Relaxed structures: AsOF

Biaxial strain was applied to AsOF in the (100) plane. Positive strain is tensile. Indices refer to the conventional cell of the ordered crystal (Cc). The atoms and the rest of the lattice relaxed, so that the only stress is the imposed one.

AsOF (Cc), relaxed in HSE06+D3 (VASP):
{"group": "Cc", "cell": {"a": 4.622, "b": 9.84, "c": 4.591, "beta": 92.4}, "sites": [["As", "4a", 0.0035, 0.1113, 0.9983], ["F", "4a", 0.3879, 0.1208, 0.0306], ["O", "4a", 0.4823, 0.4403, 0.1285]]}

AsOF (Cc), relaxed in rVV10 (our DFT code):
{"group": "Cc", "cell": {"a": 4.52, "b": 9.532, "c": 4.561, "beta": 93.48}, "sites": [["As", "4a", 0.0046, 0.118, 0.0022], ["F", "4a", 0.0967, 0.3723, 0.4555], ["O", "4a", 0.0249, 0.066, 0.385]]}

AsOF (Cc), relaxed in r2SCAN+D3(BJ) (our DFT code):
{"group": "Cc", "cell": {"a": 4.577, "b": 9.32, "c": 4.57, "beta": 94.01}, "sites": [["As", "4a", 0.0056, 0.1171, 0.9968], ["F", "4a", 0.3948, 0.1175, 0.0363], ["O", "4a", 0.4734, 0.4361, 0.1242]]}

AsOF (Cc), +1% biaxial strain in the (100) plane, relaxed in HSE06+D3 (VASP):
{"group": "Cc", "cell": {"a": 4.62, "b": 9.95, "c": 4.636, "beta": 92.62}, "sites": [["As", "4a", 0.4964, 0.3902, 0.5031], ["F", "4a", 0.1119, 0.3805, 0.4702], ["O", "4a", 0.0179, 0.0584, 0.3692]]}

AsOF (Cc), +1% biaxial strain in the (100) plane, relaxed in rVV10 (our DFT code):
{"group": "Cc", "cell": {"a": 4.517, "b": 9.628, "c": 4.607, "beta": 93.49}, "sites": [["As", "4a", 0.0049, 0.1165, 0.0034], ["F", "4a", 0.0971, 0.3724, 0.457], ["O", "4a", 0.0242, 0.0649, 0.3822]]}

AsOF (Cc), +1% biaxial strain in the (100) plane, relaxed in r2SCAN+D3(BJ) (our DFT code):
{"group": "Cc", "cell": {"a": 4.574, "b": 9.411, "c": 4.616, "beta": 93.71}, "sites": [["As", "4a", 0.4945, 0.3843, 0.5036], ["F", "4a", 0.1053, 0.3831, 0.4668], ["O", "4a", 0.0264, 0.0626, 0.3722]]}

AsOF (Cc), +2% biaxial strain in the (100) plane, relaxed in HSE06+D3 (VASP):
{"group": "Cc", "cell": {"a": 4.619, "b": 10.048, "c": 4.681, "beta": 92.86}, "sites": [["As", "4a", 0.4964, 0.3915, 0.5047], ["F", "4a", 0.1117, 0.3817, 0.471], ["O", "4a", 0.0181, 0.0571, 0.3669]]}

AsOF (Cc), +2% biaxial strain in the (100) plane, relaxed in rVV10 (our DFT code):
{"group": "Cc", "cell": {"a": 4.514, "b": 9.723, "c": 4.652, "beta": 93.49}, "sites": [["As", "4a", 0.0051, 0.1151, 0.0046], ["F", "4a", 0.0974, 0.3726, 0.4585], ["O", "4a", 0.0237, 0.0637, 0.3795]]}

AsOF (Cc), +2% biaxial strain in the (100) plane, relaxed in r2SCAN+D3(BJ) (our DFT code):
{"group": "Cc", "cell": {"a": 4.572, "b": 9.504, "c": 4.661, "beta": 93.56}, "sites": [["As", "4a", 0.4946, 0.3857, 0.5043], ["F", "4a", 0.1054, 0.3838, 0.4692], ["O", "4a", 0.0263, 0.0613, 0.369]]}

AsOF (Cc), +3% biaxial strain in the (100) plane, relaxed in HSE06+D3 (VASP):
{"group": "Cc", "cell": {"a": 4.609, "b": 10.147, "c": 4.728, "beta": 91.95}, "sites": [["As", "4a", 0.4963, 0.3928, 0.5038], ["F", "4a", 0.1111, 0.3832, 0.4771], ["O", "4a", 0.0188, 0.0557, 0.3617]]}

AsOF (Cc), +3% biaxial strain in the (100) plane, relaxed in rVV10 (our DFT code):
{"group": "Cc", "cell": {"a": 4.511, "b": 9.818, "c": 4.698, "beta": 93.49}, "sites": [["As", "4a", 0.0053, 0.1138, 0.0057], ["F", "4a", 0.0977, 0.373, 0.4602], ["O", "4a", 0.0232, 0.0625, 0.3768]]}

AsOF (Cc), +3% biaxial strain in the (100) plane, relaxed in r2SCAN+D3(BJ) (our DFT code):
{"group": "Cc", "cell": {"a": 4.571, "b": 9.597, "c": 4.707, "beta": 93.5}, "sites": [["As", "4a", 0.4945, 0.3871, 0.5052], ["F", "4a", 0.1054, 0.3847, 0.4713], ["O", "4a", 0.0262, 0.06, 0.3661]]}

AsOF (Cc), +3% biaxial strain in the (100) plane, other dimensions held, relaxed in HSE06+D3 (VASP):
{"group": "Cc", "cell": {"a": 4.622, "b": 10.147, "c": 4.728, "beta": 92.23}, "sites": [["As", "4a", 0.496, 0.3928, 0.5044], ["F", "4a", 0.112, 0.3829, 0.4759], ["O", "4a", 0.0182, 0.0557, 0.3624]]}

AsOF (Cc), +3% biaxial strain in the (100) plane, other dimensions held, relaxed in rVV10 (our DFT code):
{"group": "Cc", "cell": {"a": 4.521, "b": 9.818, "c": 4.698, "beta": 93.59}, "sites": [["As", "4a", 0.005, 0.1138, 0.0059], ["F", "4a", 0.0983, 0.3729, 0.4597], ["O", "4a", 0.0229, 0.0625, 0.377]]}

AsOF (Cc), +3% biaxial strain in the (100) plane, other dimensions held, relaxed in r2SCAN+D3(BJ) (our DFT code):
{"group": "Cc", "cell": {"a": 4.577, "b": 9.597, "c": 4.707, "beta": 94.0}, "sites": [["As", "4a", 0.4944, 0.3871, 0.5062], ["F", "4a", 0.1056, 0.3847, 0.4691], ["O", "4a", 0.0261, 0.06, 0.3674]]}
